Relaxed structures: KCNS

A uniaxial stress strained KCNS along [100]. Positive strain is tensile. The atoms and the rest of the lattice relaxed, so that the only stress is the imposed one.

KCNS (Pbcm), relaxed in PBEsol (VASP):
{"group": "Pbcm", "cell": {"a": 6.661, "b": 6.57, "c": 7.495}, "sites": [["C", "4d", 0.2337, 0.7122, 0.75], ["K", "4c", 0.1953, 0.25, 0], ["N", "4d", 0.11, 0.581, 0.75], ["S", "4d", 0.4015, 0.6082, 0.25]]}

KCNS (Pbcm), relaxed in LDA (SIESTA):
{"group": "Pbcm", "cell": {"a": 6.45, "b": 6.449, "c": 7.139}, "sites": [["C", "4d", 0.2338, 0.7128, 0.75], ["K", "4c", 0.1908, 0.25, 0], ["N", "4d", 0.1047, 0.5759, 0.75], ["S", "4d", 0.4086, 0.6025, 0.25]]}

KCNS (Pbcm), +1% uniaxial strain along [100], relaxed in PBEsol (VASP):
{"group": "Pbcm", "cell": {"a": 6.727, "b": 6.538, "c": 7.486}, "sites": [["C", "4d", 0.2336, 0.7126, 0.75], ["K", "4c", 0.1951, 0.25, 0], ["N", "4d", 0.1102, 0.5816, 0.75], ["S", "4d", 0.4006, 0.6077, 0.25]]}

KCNS (Pbcm), +1% uniaxial strain along [100], relaxed in LDA (SIESTA):
{"group": "Pbcm", "cell": {"a": 6.512, "b": 6.419, "c": 7.125}, "sites": [["C", "4d", 0.2337, 0.7132, 0.75], ["K", "4c", 0.1909, 0.25, 0], ["N", "4d", 0.1045, 0.5769, 0.75], ["S", "4d", 0.4082, 0.6024, 0.25]]}

KCNS (Pbcm), +2% uniaxial strain along [100], relaxed in PBEsol (VASP):
{"group": "Pbcm", "cell": {"a": 6.793, "b": 6.507, "c": 7.479}, "sites": [["C", "4d", 0.2334, 0.7132, 0.75], ["K", "4c", 0.1947, 0.25, 0], ["N", "4d", 0.1104, 0.5823, 0.75], ["S", "4d", 0.3996, 0.6072, 0.25]]}

KCNS (Pbcm), +2% uniaxial strain along [100], relaxed in LDA (SIESTA):
{"group": "Pbcm", "cell": {"a": 6.576, "b": 6.387, "c": 7.112}, "sites": [["C", "4d", 0.2337, 0.7137, 0.75], ["K", "4c", 0.1909, 0.25, 0], ["N", "4d", 0.1043, 0.5781, 0.75], ["S", "4d", 0.4077, 0.6023, 0.25]]}

KCNS (Pbcm), +3% uniaxial strain along [100], relaxed in PBEsol (VASP):
{"group": "Pbcm", "cell": {"a": 6.86, "b": 6.476, "c": 7.474}, "sites": [["C", "4d", 0.2331, 0.7137, 0.75], ["K", "4c", 0.1941, 0.25, 0], ["N", "4d", 0.1106, 0.583, 0.75], ["S", "4d", 0.3986, 0.6066, 0.25]]}

KCNS (Pbcm), +3% uniaxial strain along [100], relaxed in LDA (SIESTA):
{"group": "Pbcm", "cell": {"a": 6.64, "b": 6.357, "c": 7.101}, "sites": [["C", "4d", 0.2335, 0.7142, 0.75], ["K", "4c", 0.1907, 0.25, 0], ["N", "4d", 0.1042, 0.5792, 0.75], ["S", "4d", 0.4072, 0.6023, 0.25]]}

KCNS (Pbcm), +3% uniaxial strain along [100], other dimensions held, relaxed in PBEsol (VASP):
{"group": "Pbcm", "cell": {"a": 6.86, "b": 6.57, "c": 7.495}, "sites": [["C", "4d", 0.2335, 0.7132, 0.75], ["K", "4c", 0.1941, 0.25, 0], ["N", "4d", 0.1122, 0.5831, 0.75], ["S", "4d", 0.3977, 0.6082, 0.25]]}

KCNS (Pbcm), +3% uniaxial strain along [100], other dimensions held, relaxed in LDA (SIESTA):
{"group": "Pbcm", "cell": {"a": 6.64, "b": 6.451, "c": 7.139}, "sites": [["C", "4d", 0.2341, 0.7141, 0.75], ["K", "4c", 0.1903, 0.25, 0], ["N", "4d", 0.1062, 0.5793, 0.75], ["S", "4d", 0.4062, 0.6032, 0.25]]}
